Tetragonal Ag2PdSnO4 from first principles

The starting structure is that of LiNiO2 (I4_1/amd), with Ni replaced by equal parts of Pd and Sn and Li replaced by Ag in one ordered arrangement.

The geometry is from PBEsol (Quantum ESPRESSO, 60 Ry cutoff) under symmetry constraints. Values from the machine-learned potential SevenNet-l3i5 follow a separate relaxation.

Computing times, on virtual CPUs of a shared server
Method | k-points | One run
PBEsol (Quantum ESPRESSO) | 11×11×11 | 4.3 min on 8 CPUs
r2SCAN (VASP) | 11×11×11 | not given
SevenNet-l3i5 | n/a | under 1 s on 1 CPU
One run is the wall time to compute the 8-atom cell from scratch, at fixed geometry with those k-points, plus any analysis of its bands, orbitals and charges, which differs between methods.

A machine-learned potential finds that this structure, once disturbed, distorts and gains at least 101 meV per atom. The density of states is a broadened average over interpolated bands, and can be 20% or more from the value at the Fermi level itself.

Property | Method and value
Formation energy (eV/atom) | PBEsol gives −0.507, SevenNet-l3i5 gives −0.500
Volume per atom (Å³) | PBEsol gives 12.65, SevenNet-l3i5 gives 13.55
Density of states at E_F (states/eV per atom) | PBEsol gives 0.32

It has no band gap in PBEsol, and the states at the Fermi level are mainly O p and Pd d.

At 0 K, SevenNet-l3i5 finds it unstable, with imaginary vibration at the zone centre (down to 66i cm⁻¹).

data_Ag2PdSnO4
_symmetry_space_group_name_H-M 'I-4m2'
_symmetry_Int_Tables_number 119
_cell_length_a 4.582
_cell_length_b 4.582
_cell_length_c 9.638
_cell_angle_alpha 90
_cell_angle_beta 90
_cell_angle_gamma 90
loop_
_atom_site_label
_atom_site_fract_x
_atom_site_fract_y
_atom_site_fract_z
O1 0 0 0.2113
O2 0 0.5 0.0353
Pd1 0 0.5 0.25
Ag1 0.5 0 0.25
Ag2 0 0 0.5
Sn1 0 0 0